Relaxed structures: CoPd

A uniaxial stress strained CoPd along [1-100]. Positive strain is tensile. The atoms and the rest of the lattice relaxed, so that the only stress is the imposed one.

CoPd (P3m1), -0.75% uniaxial strain along [1-100], spin-polarized, relaxed in PBEsol (VASP):
{"group": "Cm", "cell": {"a": 4.547, "b": 2.653, "c": 16.817, "beta": 90.0}, "sites": [["Co", "2a", 0.1673, 0.5, 0.5658], ["Co", "2a", 0.1674, 0.5, 0.0673], ["Co", "2a", 0.1676, 0.5, 0.8153], ["Co", "2a", 0.3327, 0, 0.1766], ["Pd", "2a", 0.1679, 0.5, 0.3014], ["Pd", "2a", 0.332, 0, 0.4423], ["Pd", "2a", 0.3325, 0, 0.6906], ["Pd", "2a", 0.3326, 0, 0.9408]]}

CoPd (P3m1), +0.75% uniaxial strain along [1-100], spin-polarized, relaxed in PBEsol (VASP):
{"group": "Cm", "cell": {"a": 4.616, "b": 2.638, "c": 16.763, "beta": 90.01}, "sites": [["Co", "2a", 0.1659, 0.5, 0.1766], ["Co", "2a", 0.334, 0, 0.5658], ["Co", "2a", 0.3341, 0, 0.0673], ["Co", "2a", 0.3343, 0, 0.8153], ["Pd", "2a", 0.1654, 0.5, 0.4423], ["Pd", "2a", 0.166, 0.5, 0.6905], ["Pd", "2a", 0.166, 0.5, 0.9408], ["Pd", "2a", 0.3343, 0, 0.3014]]}

CoPd (P3m1), +1.5% uniaxial strain along [1-100], spin-polarized, relaxed in PBEsol (VASP):
{"group": "Cm", "cell": {"a": 4.65, "b": 2.631, "c": 16.731, "beta": 90.01}, "sites": [["Co", "2a", 0.1654, 0.5, 0.1766], ["Co", "2a", 0.3347, 0, 0.5658], ["Co", "2a", 0.3347, 0, 0.0673], ["Co", "2a", 0.3351, 0, 0.8153], ["Pd", "2a", 0.1642, 0.5, 0.4423], ["Pd", "2a", 0.1652, 0.5, 0.6905], ["Pd", "2a", 0.1653, 0.5, 0.9408], ["Pd", "2a", 0.3354, 0, 0.3014]]}

CoPd (P3m1), +1.5% uniaxial strain along [1-100], other dimensions held, spin-polarized, relaxed in PBEsol (VASP):
{"group": "Cm", "cell": {"a": 4.65, "b": 2.645, "c": 16.791, "beta": 90.0}, "sites": [["Co", "2a", 0.1657, 0.5, 0.1766], ["Co", "2a", 0.3343, 0, 0.0674], ["Co", "2a", 0.3343, 0, 0.5658], ["Co", "2a", 0.3346, 0, 0.8153], ["Pd", "2a", 0.1649, 0.5, 0.4424], ["Pd", "2a", 0.1657, 0.5, 0.6905], ["Pd", "2a", 0.1657, 0.5, 0.9408], ["Pd", "2a", 0.3348, 0, 0.3013]]}
